Relaxed structures: GeSi5N8

In GeSi5N8, one Si atom in 10 (site 1 of 2) was replaced by Al or Ga. All runs used one cell of 28 atoms, in which the atoms and the lattice relaxed.

Al substituting for Si (site 1 of 2) in GeSi5N8 (I-4), 1 in 10, relaxed in PBE (VASP):
28
Lattice="-6.5984 -0.001 0.0069 -0.0069 -0.0064 6.5507 0.001 6.609 -0.0064" pbc="T T T"
Si -3.274 4.929 0.01
N -5.148 1.079 0.149
N -4.74 3.921 0.207
Si -1.639 2.506 0.797
N -3.022 5.881 1.433
N -0.203 5.532 1.485
Al -4.092 0.799 1.649
Si -5.777 4.115 1.641
N -3.028 2.316 1.782
N -0.198 2.671 1.834
Si -1.637 5.777 2.466
N -4.8 4.392 3.062
N -5.214 0.624 3.154
Si -0.017 1.639 3.288
Ge -3.284 3.337 3.263
N -1.476 0.626 3.491
N -1.787 4.395 3.519
Si -4.977 5.802 4.096
N -3.539 2.235 4.748
N -6.399 2.689 4.699
Si -2.53 0.81 4.915
Si -0.799 4.111 4.91
N -6.381 5.503 5.089
N -3.527 5.963 5.124
Si -4.975 2.474 5.728
N -1.532 1.073 6.326
N -1.842 3.912 6.306
Ge -0.024 0.009 6.543

Ga substituting for Si (site 1 of 2) in GeSi5N8 (I-4), 1 in 10, relaxed in PBE (VASP):
28
Lattice="-6.6313 0.0006 0.0092 -0.0092 -0.0082 6.5566 -0.0007 6.6147 -0.0083" pbc="T T T"
Si -3.284 4.918 0.004
N -5.204 1.085 0.115
N -4.759 3.919 0.206
Si -1.634 2.511 0.793
N -3.006 5.852 1.428
N -0.196 5.536 1.488
Si -5.798 4.12 1.643
Ga -4.115 0.796 1.652
N -3.019 2.353 1.786
N -0.193 2.673 1.832
Si -1.632 5.779 2.472
N -4.821 4.403 3.066
N -5.274 0.619 3.195
Si -0.034 1.645 3.294
Ge -3.296 3.358 3.272
N -1.492 0.629 3.495
N -1.793 4.404 3.528
Si -5.012 5.801 4.118
N -3.565 2.237 4.744
N -6.438 2.699 4.7
Si -2.552 0.81 4.919
Si -0.806 4.113 4.914
N -6.418 5.5 5.103
N -3.552 5.967 5.135
Si -5.009 2.481 5.717
N -1.55 1.072 6.332
N -1.851 3.908 6.303
Ge -0.043 0.004 6.547
